Relaxed structures: SnGe2Si4

In SnGe2Si4, one Sn atom in 6 (next to 4 Si) was replaced by Ga, Sb or Bi. All runs used one cell of 42 atoms, in which the atoms and the lattice relaxed.

SnGe2Si4 (Cm), relaxed in r2SCAN:
{"group": "Cm", "cell": {"a": 6.939, "b": 4.006, "c": 23.066, "beta": 95.76}, "sites": [["Ge", "2a", 0.0339, 0, 0.1016], ["Ge", "2a", 0.1782, 0, 0.5347], ["Ge", "2a", 0.2139, 0, 0.6418], ["Ge", "2a", 0.4996, 0, 0.4987], ["Si", "2a", 0.1446, 0.5, 0.9338], ["Si", "2a", 0.2533, 0.5, 0.26], ["Si", "2a", 0.2874, 0.5, 0.3622], ["Si", "2a", 0.3218, 0, 0.9655], ["Si", "2a", 0.3561, 0, 0.0681], ["Si", "2a", 0.3918, 0.5, 0.6753], ["Si", "2a", 0.4258, 0.5, 0.7772], ["Si", "2a", 0.4646, 0, 0.3939], ["Sn", "2a", 0.0722, 0, 0.2168], ["Sn", "2a", 0.1069, 0.5, 0.8205]]}

SnGe2Si4 (Cm), relaxed in PBEsol:
{"group": "Cm", "cell": {"a": 6.926, "b": 3.998, "c": 23.015, "beta": 95.76}, "sites": [["Ge", "2a", 0.0005, 0.5, 0.5015], ["Ge", "2a", 0.2861, 0.5, 0.358], ["Ge", "2a", 0.3218, 0.5, 0.4653], ["Ge", "2a", 0.4661, 0.5, 0.8985], ["Si", "2a", 0.0354, 0.5, 0.6064], ["Si", "2a", 0.0741, 0, 0.2226], ["Si", "2a", 0.1082, 0, 0.3246], ["Si", "2a", 0.144, 0.5, 0.9319], ["Si", "2a", 0.1782, 0.5, 0.0346], ["Si", "2a", 0.2126, 0, 0.6378], ["Si", "2a", 0.2468, 0, 0.7401], ["Si", "2a", 0.3554, 0, 0.066], ["Sn", "2a", 0.393, 0, 0.1791], ["Sn", "2a", 0.4279, 0.5, 0.7835]]}

SnGe2Si4 (started in Cm), relaxed in HSE06:
{"group": "R3m", "cell": {"a": 4.005, "c": 68.849}, "sites": [["Ge", "3a", 0, 0, 0.5004], ["Ge", "3a", 0, 0, 0.7859], ["Ge", "3a", 0, 0, 0.8217], ["Ge", "3a", 0, 0, 0.966], ["Si", "3a", 0, 0, 0.0741], ["Si", "3a", 0, 0, 0.1081], ["Si", "3a", 0, 0, 0.2126], ["Si", "3a", 0, 0, 0.2467], ["Si", "3a", 0, 0, 0.3553], ["Si", "3a", 0, 0, 0.5354], ["Si", "3a", 0, 0, 0.6439], ["Si", "3a", 0, 0, 0.6781], ["Sn", "3a", 0, 0, 0.3931], ["Sn", "3a", 0, 0, 0.9277]]}

Ga substituting for Sn (next to 4 Si) in SnGe2Si4 (Cm), 1 in 6, relaxed in r2SCAN:
42
Lattice="-5.9716 -3.4477 0.0022 5.9735 -3.451 -0.0011 1.9843 1.1456 22.9269" pbc="T T T"
Si -3.962 -2.288 0.84
Si -0.014 -2.289 0.84
Si 3.985 -2.318 0.839
Si 0.004 -4.597 1.541
Si 1.994 -1.148 1.539
Si -1.987 -1.147 1.645
Sn -0.001 -4.601 4.137
Ga -1.995 -1.152 4.07
Sn 1.989 -1.151 4.136
Si 2.117 -3.516 5.059
Si -1.984 -3.307 5.061
Si -0.117 -0.068 5.06
Si 1.993 -3.458 7.392
Si -1.996 -3.444 7.393
Si -0.014 -0.008 7.394
Ge -3.989 -2.303 8.181
Ge -0.001 -2.304 8.181
Ge 3.977 -2.299 8.18
Ge -3.99 -2.304 10.637
Ge -0.001 -2.305 10.636
Ge 3.977 -2.299 10.635
Ge -0.003 -4.602 11.478
Ge -1.995 -1.152 11.468
Ge 1.987 -1.153 11.477
Si -0.003 -4.602 13.881
Si -1.995 -1.152 13.874
Si 1.986 -1.153 13.88
Si -1.994 -3.45 14.615
Si 1.988 -3.453 14.614
Si -0.005 -0.003 14.616
Si -1.996 -3.452 16.959
Si 1.986 -3.454 16.958
Si -0.007 -0.004 16.96
Sn -3.985 -2.301 17.997
Sn -0.004 -2.304 17.996
Sn 3.977 -2.302 17.995
Ge -3.984 -2.3 20.636
Ge -0.004 -2.305 20.635
Ge 3.976 -2.302 20.634
Si -0.003 -4.606 21.411
Si 1.984 -1.151 21.41
Si -1.991 -1.15 21.411

Ga substituting for Sn (next to 4 Si) in SnGe2Si4 (Cm), 1 in 6, relaxed in PBEsol:
42
Lattice="-5.9605 -3.4413 0.0024 5.962 -3.4438 -0.0012 1.98 1.1432 22.8789" pbc="T T T"
Si -3.956 -2.284 0.842
Si -0.014 -2.285 0.842
Si 3.976 -2.313 0.841
Si 0.004 -4.589 1.537
Si 1.99 -1.146 1.536
Si -1.984 -1.146 1.635
Ga -1.99 -1.149 4.048
Sn 0 -4.591 4.129
Sn 1.986 -1.148 4.128
Si 2.118 -3.513 5.042
Si -1.982 -3.295 5.043
Si -0.123 -0.071 5.042
Si 1.988 -3.45 7.371
Si -1.992 -3.438 7.373
Si -0.013 -0.008 7.372
Ge -3.982 -2.299 8.158
Ge -0.001 -2.3 8.157
Ge 3.97 -2.295 8.156
Ge -3.983 -2.3 10.613
Ge 0 -2.301 10.612
Ge 3.969 -2.294 10.611
Ge -1.991 -1.149 11.445
Ge -0.003 -4.593 11.457
Ge 1.983 -1.15 11.456
Si -1.991 -1.15 13.85
Si -0.004 -4.593 13.858
Si 1.982 -1.15 13.857
Si -1.991 -3.443 14.584
Si 1.985 -3.446 14.583
Si -0.005 -0.003 14.585
Si -1.993 -3.445 16.925
Si 1.982 -3.447 16.923
Si -0.008 -0.004 16.926
Sn -3.979 -2.297 17.965
Sn -0.004 -2.3 17.964
Sn 3.968 -2.298 17.963
Ge -3.978 -2.296 20.598
Ge -0.005 -2.3 20.597
Ge 3.967 -2.298 20.596
Si -0.004 -4.596 21.37
Si -1.989 -1.148 21.37
Si 1.98 -1.149 21.369

Ga substituting for Sn (next to 4 Si) in SnGe2Si4 (Cm), 1 in 6, relaxed in HSE06:
42
Lattice="-5.9704 -3.447 -0.0003 5.9709 -3.448 0.0001 1.9911 1.1495 22.9523" pbc="T T T"
Si -3.965 -2.289 0.83
Si -0.015 -2.29 0.83
Si 3.981 -2.316 0.83
Si 0 -4.597 1.534
Si 1.99 -1.149 1.534
Si -1.99 -1.149 1.625
Sn 0 -4.597 4.129
Ga -1.991 -1.15 4.054
Sn 1.99 -1.15 4.13
Si 2.109 -3.514 5.072
Si -1.988 -3.312 5.072
Si -0.115 -0.067 5.072
Si 1.997 -3.451 7.405
Si -1.99 -3.44 7.405
Si -0.006 -0.004 7.406
Ge -3.982 -2.299 8.194
Ge 0.003 -2.3 8.195
Ge 3.981 -2.295 8.195
Ge -3.983 -2.3 10.655
Ge 0.004 -2.3 10.655
Ge 3.981 -2.294 10.656
Ge 0.001 -4.597 11.499
Ge -1.99 -1.149 11.49
Ge 1.991 -1.149 11.499
Si 0.001 -4.597 13.906
Si -1.99 -1.149 13.9
Si 1.991 -1.149 13.906
Si -1.99 -3.446 14.637
Si 1.992 -3.448 14.637
Si 0 0 14.638
Si -1.989 -3.446 16.982
Si 1.992 -3.448 16.982
Si 0 0 16.984
Sn -3.98 -2.298 18.009
Sn 0.001 -2.299 18.009
Sn 3.981 -2.298 18.009
Ge -3.978 -2.297 20.647
Ge 0.001 -2.3 20.647
Ge 3.98 -2.297 20.647
Si 0.001 -4.599 21.426
Si -1.987 -1.147 21.426
Si 1.989 -1.147 21.426

Sb substituting for Sn (next to 4 Si) in SnGe2Si4 (Cm), 1 in 6, relaxed in r2SCAN:
42
Lattice="-6.0145 -3.4725 -0.0016 6.0101 -3.4649 0.0008 2.0095 1.1602 22.9289" pbc="T T T"
Si -4.02 -2.321 0.787
Si 0.006 -2.317 0.786
Si 4.006 -2.301 0.787
Si -2.007 -1.159 1.436
Si -0.006 -4.626 1.473
Si 2.001 -1.157 1.474
Sn -0.002 -4.624 4.066
Sb -2.004 -1.157 4.108
Sn 2.005 -1.155 4.067
Si -2.007 -3.487 5.129
Si 1.987 -3.459 5.13
Si 0.016 0.009 5.13
Si -2.003 -3.456 7.466
Si 2.016 -3.471 7.467
Si -0.008 -0.005 7.468
Ge -4.013 -2.317 8.218
Ge 0.006 -2.315 8.221
Ge 4.008 -2.303 8.222
Ge -4.008 -2.314 10.682
Ge 0.004 -2.312 10.683
Ge 4.01 -2.305 10.684
Ge 0 -4.624 11.5
Ge -2.003 -1.156 11.494
Ge 2.005 -1.153 11.501
Si 0.002 -4.622 13.905
Si -2.001 -1.155 13.902
Si 2.008 -1.152 13.906
Si -2.003 -3.468 14.626
Si 2.005 -3.466 14.627
Si 0.003 0.002 14.627
Si -2.002 -3.467 16.97
Si 2.007 -3.465 16.971
Si 0.005 0.003 16.973
Sn -4.006 -2.313 17.961
Sn 0.002 -2.312 17.962
Sn 4.009 -2.308 17.962
Ge -4.002 -2.311 20.609
Ge 0.003 -2.313 20.608
Ge 4.008 -2.305 20.608
Si 0 -4.63 21.363
Si -1.995 -1.152 21.362
Si 2 -1.15 21.364

Sb substituting for Sn (next to 4 Si) in SnGe2Si4 (Cm), 1 in 6, relaxed in PBEsol:
42
Lattice="-6.0076 -3.4685 -0.0043 6.0029 -3.4604 0.0022 2.015 1.1634 22.8533" pbc="T T T"
Si -4.016 -2.319 0.786
Si 0.004 -2.315 0.789
Si 4 -2.299 0.791
Si -2.007 -1.159 1.428
Si -0.007 -4.621 1.457
Si 1.997 -1.156 1.46
Sn 0 -4.617 4.041
Sn 2.005 -1.152 4.043
Sb -1.998 -1.154 4.083
Si -2.002 -3.484 5.104
Si 1.985 -3.452 5.106
Si 0.02 0.012 5.107
Si 2.02 -3.465 7.44
Si -1.995 -3.447 7.438
Si -0.003 -0.002 7.442
Ge -4.004 -2.312 8.184
Ge 0.012 -2.31 8.187
Ge 4.008 -2.295 8.189
Ge -3.999 -2.309 10.646
Ge 0.01 -2.307 10.648
Ge 4.01 -2.298 10.65
Ge 0.004 -4.616 11.463
Ge -1.995 -1.152 11.454
Ge 2.007 -1.149 11.465
Si 0.006 -4.614 13.866
Si -1.993 -1.151 13.861
Si 2.01 -1.148 13.868
Si -1.996 -3.461 14.574
Si 2.008 -3.459 14.577
Si 0.008 0.004 14.579
Si -1.995 -3.459 16.915
Si 2.01 -3.458 16.917
Si 0.009 0.005 16.921
Sn -3.997 -2.307 17.906
Sn 0.006 -2.307 17.908
Sn 4.008 -2.301 17.91
Ge -3.991 -2.304 20.546
Ge 0.009 -2.309 20.547
Ge 4.008 -2.298 20.549
Si 0.005 -4.622 21.293
Si -1.986 -1.147 21.291
Si 2.002 -1.145 21.295

Sb substituting for Sn (next to 4 Si) in SnGe2Si4 (Cm), 1 in 6, relaxed in HSE06:
42
Lattice="-6.013 -3.4716 0.0122 6.0099 -3.4662 -0.0061 1.9695 1.1371 22.8989" pbc="T T T"
Si -4.001 -2.31 0.802
Si 0.022 -2.31 0.791
Si 4.02 -2.292 0.785
Si -1.988 -1.148 1.431
Si 0.009 -4.618 1.47
Si 2.015 -1.15 1.464
Sn 1.991 -1.165 4.049
Sn -0.017 -4.631 4.055
Sb -2.02 -1.166 4.093
Si -2.02 -3.493 5.113
Si 1.975 -3.469 5.107
Si 0 0 5.101
Si 1.991 -3.486 7.445
Si -0.035 -0.02 7.442
Si -2.027 -3.47 7.451
Ge -4.037 -2.331 8.209
Ge -0.018 -2.328 8.207
Ge 3.985 -2.317 8.201
Ge -4.037 -2.331 10.678
Ge -0.025 -2.329 10.674
Ge 3.981 -2.323 10.668
Ge -0.027 -4.64 11.496
Ge -2.03 -1.172 11.49
Ge 1.978 -1.169 11.49
Si -0.026 -4.639 13.905
Si -2.029 -1.171 13.902
Si 1.98 -1.169 13.898
Si -2.029 -3.483 14.626
Si 1.979 -3.482 14.62
Si -0.023 -0.013 14.621
Si -2.029 -3.482 16.971
Si 1.98 -3.482 16.965
Si -0.022 -0.013 16.967
Sn 3.984 -2.323 17.946
Sn -4.03 -2.326 17.961
Sn -0.023 -2.326 17.952
Ge -4.028 -2.326 20.605
Ge -0.023 -2.33 20.595
Ge 3.98 -2.322 20.589
Si -0.027 -4.647 21.346
Si -2.02 -1.166 21.349
Si 1.972 -1.167 21.34

Bi substituting for Sn (next to 4 Si) in SnGe2Si4 (Cm), 1 in 6, relaxed in r2SCAN:
42
Lattice="-6.0094 -3.4695 0.0045 6.0062 -3.464 -0.0022 1.9904 1.1492 23.0916" pbc="T T T"
Si -4.017 -2.319 0.745
Si 0.022 -2.317 0.742
Si 4.011 -2.287 0.74
Si -1.995 -1.152 1.299
Si 0.003 -4.619 1.503
Si 2.007 -1.152 1.501
Sn -0.012 -4.627 4.123
Bi -2.017 -1.165 4.099
Sn 1.993 -1.161 4.121
Si -2.014 -3.535 5.22
Si 1.937 -3.44 5.217
Si 0.04 0.023 5.21
Si -2.011 -3.472 7.548
Si 1.994 -3.469 7.546
Si -0.009 -0.005 7.543
Ge -4.014 -2.317 8.317
Ge -0.009 -2.315 8.318
Ge 3.997 -2.314 8.316
Ge -4.013 -2.317 10.783
Ge -0.013 -2.314 10.782
Ge 3.996 -2.318 10.78
Ge -0.011 -4.627 11.607
Ge -2.014 -1.163 11.616
Ge 1.994 -1.16 11.605
Si -0.009 -4.625 14.013
Si -2.012 -1.162 14.021
Si 1.997 -1.159 14.01
Si -2.012 -3.473 14.746
Si 1.993 -3.469 14.744
Si -0.005 -0.003 14.732
Si -2.008 -3.47 17.091
Si 1.997 -3.468 17.089
Si -0.002 -0.001 17.075
Sn -4.014 -2.318 18.081
Sn -0.006 -2.308 18.078
Sn 4.004 -2.315 18.076
Ge -4.021 -2.321 20.728
Ge -0.011 -2.313 20.723
Ge 3.997 -2.317 20.721
Si -0.013 -4.627 21.486
Si -2.015 -1.163 21.485
Si 1.993 -1.162 21.484

Bi substituting for Sn (next to 4 Si) in SnGe2Si4 (Cm), 1 in 6, relaxed in PBEsol:
42
Lattice="-6.0049 -3.4669 0.0047 6.0005 -3.4593 -0.0024 1.988 1.1478 22.9993" pbc="T T T"
Si 0.022 -2.316 0.75
Si 4.006 -2.283 0.747
Si -4.017 -2.319 0.754
Si -1.996 -1.152 1.289
Si 0 -4.615 1.487
Si 2.004 -1.152 1.485
Sn -0.012 -4.621 4.091
Bi -2.014 -1.163 4.063
Sn 1.993 -1.159 4.089
Si -2.012 -3.532 5.185
Si 1.936 -3.436 5.183
Si 0.042 0.024 5.176
Si -2.01 -3.467 7.512
Si 1.993 -3.467 7.51
Si -0.012 -0.007 7.507
Ge -4.014 -2.317 8.274
Ge -0.009 -2.314 8.276
Ge 3.992 -2.31 8.274
Ge -4.01 -2.315 10.739
Ge -0.012 -2.311 10.738
Ge 3.993 -2.314 10.736
Ge -0.011 -4.622 11.562
Ge -2.012 -1.162 11.57
Ge 1.992 -1.158 11.559
Si -0.01 -4.62 13.965
Si -2.011 -1.161 13.974
Si 1.994 -1.158 13.963
Si -2.011 -3.471 14.689
Si 1.989 -3.466 14.686
Si -0.006 -0.004 14.675
Si -2.007 -3.467 17.03
Si 1.994 -3.464 17.027
Si -0.002 -0.001 17.015
Sn -4.011 -2.316 18.02
Sn -0.007 -2.307 18.016
Sn 4 -2.312 18.013
Ge -4.017 -2.319 20.66
Ge -0.013 -2.313 20.654
Ge 3.991 -2.314 20.651
Si -0.016 -4.625 21.405
Si -2.013 -1.162 21.405
Si 1.988 -1.161 21.403

Bi substituting for Sn (next to 4 Si) in SnGe2Si4 (Cm), 1 in 6, relaxed in HSE06:
42
Lattice="-6.007 -3.4681 0.003 6.0051 -3.4649 -0.0015 1.9937 1.1511 23.0769" pbc="T T T"
Si -4.016 -2.319 0.75
Si 0.02 -2.319 0.746
Si 4.006 -2.288 0.745
Si -1.998 -1.153 1.3
Si 0.002 -4.62 1.503
Si 2.005 -1.153 1.502
Sn -0.008 -4.624 4.116
Bi -2.009 -1.16 4.091
Sn 1.996 -1.16 4.115
Si -2.011 -3.527 5.202
Si 1.945 -3.443 5.2
Si 0.043 0.025 5.197
Si -2.007 -3.467 7.534
Si 1.999 -3.469 7.532
Si -0.006 -0.003 7.529
Ge -4.009 -2.315 8.305
Ge -0.005 -2.313 8.303
Ge 4 -2.312 8.302
Ge -4.009 -2.314 10.774
Ge -0.01 -2.313 10.772
Ge 3.997 -2.317 10.771
Ge -0.008 -4.625 11.6
Ge -2.01 -1.16 11.609
Ge 1.996 -1.159 11.598
Si -0.007 -4.624 14.009
Si -2.008 -1.16 14.017
Si 1.997 -1.159 14.008
Si -2.008 -3.471 14.74
Si 1.995 -3.469 14.738
Si -0.005 -0.003 14.728
Si -2.008 -3.47 17.086
Si 1.996 -3.469 17.084
Si -0.004 -0.002 17.071
Sn -4.014 -2.317 18.071
Sn -0.006 -2.309 18.068
Sn 4.003 -2.315 18.067
Ge -4.014 -2.317 20.716
Ge -0.006 -2.311 20.713
Ge 4.001 -2.314 20.712
Si -0.008 -4.625 21.474
Si -2.008 -1.159 21.477
Si 1.996 -1.159 21.473
